Relaxed structures: Zr3SnTe8

One point defect at a time was put into Zr3SnTe8: Te vacancy (site 4 of 4); Sn-on-Te antisite (site 4 of 4); Zr interstitial. The perfect cell has 24 atoms. Its lattice was held, and the atoms relaxed.

Zr3SnTe8 (P63mc), relaxed in PBEsol:
{"group": "P6_3mc", "cell": {"a": 7.97, "c": 13.526}, "sites": [["Sn", "2b", "1/3", "2/3", 0.2402], ["Te", "2a", 0, 0, 0.1296], ["Te", "2b", "1/3", "2/3", 0.8674], ["Te", "6c", 0.0228, 0.5114, 0.6221], ["Te", "6c", 0.154, 0.308, 0.3704], ["Zr", "6c", 0.1685, 0.3369, 0.9996]]}

A neutral Te vacancy (site 4 of 4) in Zr3SnTe8 (P63mc), 24-atom cell, relaxed in PBEsol:
23
Lattice="7.9697 0 0 -3.9848 6.9019 0 0 0 13.5258" pbc="T T T"
Te 4.057 0.076 1.585
Te 2.205 3.328 1.588
Te 5.948 3.351 1.585
Te -3.865 6.833 1.656
Sn 0.128 4.527 3.134
Te -2.13 5.831 4.911
Te 3.983 2.301 5.089
Te 0.034 2.448 5.424
Te 1.882 5.648 5.424
Zr 2.02 0.984 6.717
Zr 4.143 4.661 6.717
Zr 5.98 1.148 6.873
Te 3.95 0.05 8.641
Te 5.916 3.456 8.641
Te -3.921 6.865 8.595
Sn 3.164 2.775 9.337
Te 0.111 4.537 11.657
Te 2.093 1.139 11.78
Te 5.976 1.151 11.848
Te 4.045 4.519 11.78
Zr 0.056 2.233 13.414
Zr -1.894 5.695 13.379
Zr 2.079 5.737 13.414

A neutral Sn-on-Te antisite (site 4 of 4) in Zr3SnTe8 (P63mc), 24-atom cell, relaxed in PBEsol:
24
Lattice="7.9697 0 0 -3.9848 6.9019 0 0 0 13.5258" pbc="T T T"
Te 2.049 3.418 1.408
Te 3.804 0.237 1.646
Te 5.681 3.489 1.646
Te 7.763 0.12 1.676
Sn 0.007 4.597 3.076
Te 0.324 1.878 5.051
Te 2.521 5.682 5.051
Te 4.227 2.161 5.246
Te -1.514 5.476 5.65
Zr 6.239 0.999 6.945
Sn 0.977 4.037 6.942
Zr 2.278 1.021 7.034
Zr 4.24 4.419 7.034
Te -1.611 3.316 8.614
Te 0.307 6.639 8.614
Te -3.744 6.763 8.739
Sn 3.72 2.453 9.971
Te 5.903 1.193 11.632
Te 1.675 1.188 11.747
Te -0.208 4.721 11.707
Te 3.793 4.858 11.747
Zr -0.226 2.441 13.464
Zr -2.147 5.841 13.5
Zr 1.758 5.877 13.464

A neutral Zr interstitial in Zr3SnTe8 (P63mc), 24-atom cell, relaxed in PBEsol:
{"group": "P3m1", "cell": {"a": 7.97, "c": 13.526}, "sites": [["Sn", "1b", "1/3", "2/3", 0.215], ["Sn", "1c", "2/3", "1/3", 0.7918], ["Te", "1a", 0, 0, 0.1285], ["Te", "1a", 0, 0, 0.625], ["Te", "1b", "1/3", "2/3", 0.8659], ["Te", "1c", "2/3", "1/3", 0.3662], ["Te", "3d", 0.1651, 0.3303, 0.3707], ["Te", "3d", 0.2874, 0.1437, 0.8635], ["Te", "3d", 0.5018, 0.0035, 0.6292], ["Te", "3d", 0.5186, 0.0371, 0.11], ["Zr", "1b", "1/3", "2/3", 0.5033], ["Zr", "3d", 0.1701, 0.3402, 0.9994], ["Zr", "3d", 0.3354, 0.1677, 0.4974]]}
